Relaxed structures: TiAu8

One point defect at a time was put into TiAu8: Au vacancy (next to 10 Au and 2 Ti); Au vacancy (next to 11 Au and 1 Ti). The perfect cell has 27 atoms. Its lattice was held, and the atoms relaxed.

A neutral Au vacancy (next to 10 Au and 2 Ti) in TiAu8 (I4/mmm), 27-atom cell, relaxed in r2SCAN:
{"group": "Fmm2", "cell": {"a": 11.751, "b": 12.645, "c": 12.645}, "sites": [["Au", "4a", 0, 0, 0.3398], ["Au", "8c", 0, 0.1475, 0.5071], ["Au", "8c", 0, 0.162, 0.8312], ["Au", "8c", 0, 0.1707, 0.1648], ["Au", "8d", 0.1609, 0, 0.1591], ["Au", "8d", 0.167, 0, 0.8374], ["Au", "16e", 0.164, 0.1547, 0.6645], ["Au", "16e", 0.1642, 0.1634, 0.9998], ["Au", "16e", 0.1658, 0.1661, 0.3359], ["Ti", "4a", 0, 0, 0.9966], ["Ti", "8d", 0.1725, 0, 0.5012]]}

A neutral Au vacancy (next to 10 Au and 2 Ti) in TiAu8 (I4/mmm), 27-atom cell, relaxed in PBEsol:
{"group": "Fmm2", "cell": {"a": 11.744, "b": 12.465, "c": 12.465}, "sites": [["Au", "4a", 0, 0, 0.3394], ["Au", "8c", 0, 0.151, 0.5059], ["Au", "8c", 0, 0.1621, 0.8321], ["Au", "8c", 0, 0.169, 0.1646], ["Au", "8d", 0.1632, 0, 0.1602], ["Au", "8d", 0.1669, 0, 0.8372], ["Au", "16e", 0.1636, 0.1569, 0.6649], ["Au", "16e", 0.1652, 0.1635, 0.0001], ["Au", "16e", 0.1659, 0.1662, 0.3351], ["Ti", "4a", 0, 0, 0.9973], ["Ti", "8d", 0.1701, 0, 0.501]]}

A neutral Au vacancy (next to 11 Au and 1 Ti) in TiAu8 (I4/mmm), 27-atom cell, relaxed in r2SCAN:
{"group": "Imm2", "cell": {"a": 8.941, "b": 11.751, "c": 8.941}, "sites": [["Au", "2a", 0, 0, 0.6633], ["Au", "4c", 0.1586, 0.5, 0.8447], ["Au", "4c", 0.16, 0.5, 0.1604], ["Au", "4c", 0.1687, 0.5, 0.497], ["Au", "4d", 0, 0.3288, 0.3252], ["Au", "4d", 0, 0.3339, 0.669], ["Au", "8e", 0.1556, 0.1524, 0.1676], ["Au", "8e", 0.1612, 0.1678, 0.8374], ["Au", "8e", 0.1698, 0.1665, 0.4981], ["Ti", "2a", 0, 0, 0.9915], ["Ti", "4d", 0, 0.3249, 0.0054]]}

A neutral Au vacancy (next to 11 Au and 1 Ti) in TiAu8 (I4/mmm), 27-atom cell, relaxed in PBEsol:
{"group": "Imm2", "cell": {"a": 8.814, "b": 11.744, "c": 8.814}, "sites": [["Au", "2a", 0, 0, 0.6649], ["Au", "4c", 0.1608, 0.5, 0.8425], ["Au", "4c", 0.1611, 0.5, 0.1608], ["Au", "4c", 0.1697, 0.5, 0.4981], ["Au", "4d", 0, 0.3301, 0.3269], ["Au", "4d", 0, 0.3341, 0.6693], ["Au", "8e", 0.1568, 0.1557, 0.1669], ["Au", "8e", 0.1619, 0.168, 0.8371], ["Au", "8e", 0.1688, 0.1662, 0.4981], ["Ti", "2a", 0, 0, 0.9932], ["Ti", "4d", 0, 0.3278, 0.0044]]}
